Relaxed structures: SrSnO3

The crystal structure of SrSnO3 at 7.5 GPa was changed from Pm-3m to Imma, Cmcm or I4/mcm. The composition was held, and the atoms and the lattice relaxed at 7.5 GPa within each structure's symmetry.

SrSnO3 (Imma), at 7.5 GPa, relaxed in PBE (VASP):
{"group": "Imma", "cell": {"a": 5.69, "b": 8.014, "c": 5.762}, "sites": [["O", "4e", 0, 0.25, 0.0815], ["O", "8g", 0.25, 0.0452, 0.75], ["Sn", "4a", 0, 0, 0], ["Sr", "4e", 0, 0.25, 0.5084]]}

SrSnO3 (Cmcm), at 7.5 GPa, relaxed in PBE (VASP):
{"group": "Cmcm", "cell": {"a": 8.004, "b": 8.124, "c": 8.078}, "sites": [["O", "8e", 0.2098, 0.5, 0], ["O", "8f", 0, 0.2132, 0.0462], ["O", "8g", 0.2019, 0.2483, 0.75], ["Sn", "8d", 0.25, 0.25, 0], ["Sr", "4c", 0, 0.0124, 0.75], ["Sr", "4c", 0, 0.4902, 0.25]]}

SrSnO3 (I4/mcm), at 7.5 GPa, relaxed in PBE (VASP):
{"group": "I4/mcm", "cell": {"a": 5.64, "c": 8.241}, "sites": [["O", "4a", 0, 0, 0.25], ["O", "8h", 0.191, 0.309, 0], ["Sn", "4c", 0, 0, 0], ["Sr", "4b", 0, 0.5, 0.25]]}
